Relaxed structures: SnSi3CGe3

Films of SnSi3CGe3 with (010) faces were cut to different thicknesses. Each has the bulk's composition, and bare surfaces. Indices refer to the conventional cell of the ordered crystal (Cm). The in-plane lattice was held at the bulk's, and all atoms relaxed.

SnSi3CGe3 (Cm), relaxed in PBEsol (GPAW):
{"group": "Cm", "cell": {"a": 7.677, "b": 7.614, "c": 6.499, "beta": 125.23}, "sites": [["C", "2a", 0.3467, 0.5, 0.2331], ["Ge", "2a", 0.3851, 0, 0.2375], ["Ge", "4b", 0.3859, 0.2701, 0.7647], ["Si", "2a", 0.2703, 0.5, 0.4668], ["Si", "4b", 0.2606, 0.2907, 0.0248], ["Sn", "2a", 0.205, 0, 0.4835]]}

The (010) surface of SnSi3CGe3 (Cm), 3.8 Å film, relaxed in PBEsol (GPAW):
8
Lattice="6.6036 -0.0005 0 -2.0371 6.1712 0 0 0 16.4817" pbc="T T F"
Ge 2.908 2.24 6.82
Si 3.576 4.632 6.854
Si 4.683 1.302 8.241
Ge 0.822 1.847 8.241
Sn -0.846 5.225 8.241
C 2.923 5.65 8.241
Si 3.576 4.632 9.628
Ge 2.908 2.24 9.662

The (010) surface of SnSi3CGe3 (Cm), 7.6 Å film, relaxed in PBEsol (GPAW):
16
Lattice="6.6036 -0.0005 0 -2.0371 6.1712 0 0 0 20.2811" pbc="T T F"
Ge 2.638 2.077 7.157
Si 3.724 4.224 7.732
Ge 0.147 2.354 8
Sn 0.222 5.104 7.995
Si 4.646 1.103 8.168
C 2.508 5.475 8.488
Ge 3.366 2.491 9.812
Si 3.3 4.941 10.111
Si 1.017 1.856 10.17
Ge -0.955 5.576 10.469
C 0.225 2.389 11.793
Si 0.325 4.189 12.113
Sn 4.542 2.018 12.286
Ge 2.43 5.44 12.281
Si 1.441 1.139 12.549
Ge -1.683 5.162 13.124

The (010) surface of SnSi3CGe3 (Cm), 11.4 Å film, relaxed in PBEsol (GPAW):
24
Lattice="6.6036 -0.0005 0 -2.0371 6.1712 0 0 0 24.0805" pbc="T T F"
Ge 2.551 1.987 7.215
Si 3.655 4.183 7.601
Sn 0.154 5.033 7.715
Si 4.643 1.079 8.156
Ge 0.155 2.359 8.315
C 2.49 5.43 8.401
Ge 3.338 2.476 9.831
Si 3.379 4.918 10.007
Ge -0.899 5.484 10.149
Si 1.083 1.716 10.454
Sn 4.75 1.806 12.04
C 0.317 2.447 12.04
Si 0.058 4.358 12.04
Ge 2.218 5.366 12.04
Si 1.083 1.716 13.627
Ge -0.899 5.484 13.932
Si 3.379 4.918 14.074
Ge 3.338 2.476 14.25
C 2.49 5.43 15.68
Ge 0.155 2.359 15.765
Si 4.643 1.079 15.924
Sn 0.154 5.033 16.365
Si 3.655 4.183 16.48
Ge 2.551 1.987 16.865
